Relaxed structures: Sr2TiO4

In Sr2TiO4, one Ti atom in 5 was replaced by Ce or Gd. All runs used one cell of 35 atoms, in which the atoms and the lattice relaxed.

Ce substituting for Ti in Sr2TiO4 (I4/mmm), 1 in 5, relaxed in PBEsol:
{"group": "I4/m", "cell": {"a": 8.882, "c": 12.526}, "sites": [["Ce", "2a", 0, 0, 0], ["O", "4c", 0, 0.5, 0], ["O", "4e", 0, 0, 0.1726], ["O", "8h", 0.1029, 0.1958, 0.5], ["O", "8h", 0.1108, 0.2164, 0], ["O", "16i", 0.0883, 0.6976, 0.3412], ["Sr", "4e", 0, 0, 0.3596], ["Sr", "16i", 0.102, 0.6911, 0.1463], ["Ti", "8h", 0.0922, 0.7018, 0.5]]}

Gd substituting for Ti in Sr2TiO4 (I4/mmm), 1 in 5, spin-polarized, relaxed in PBEsol:
{"group": "I4/m", "cell": {"a": 8.875, "c": 12.461}, "sites": [["Gd", "2a", 0, 0, 0], ["O", "4c", 0, 0.5, 0], ["O", "4e", 0, 0, 0.1698], ["O", "8h", 0.1022, 0.1953, 0.5], ["O", "8h", 0.1105, 0.2157, 0], ["O", "16i", 0.0884, 0.6997, 0.3404], ["Sr", "4e", 0, 0, 0.3595], ["Sr", "16i", 0.1027, 0.6908, 0.1449], ["Ti", "8h", 0.0952, 0.7017, 0.5]]}
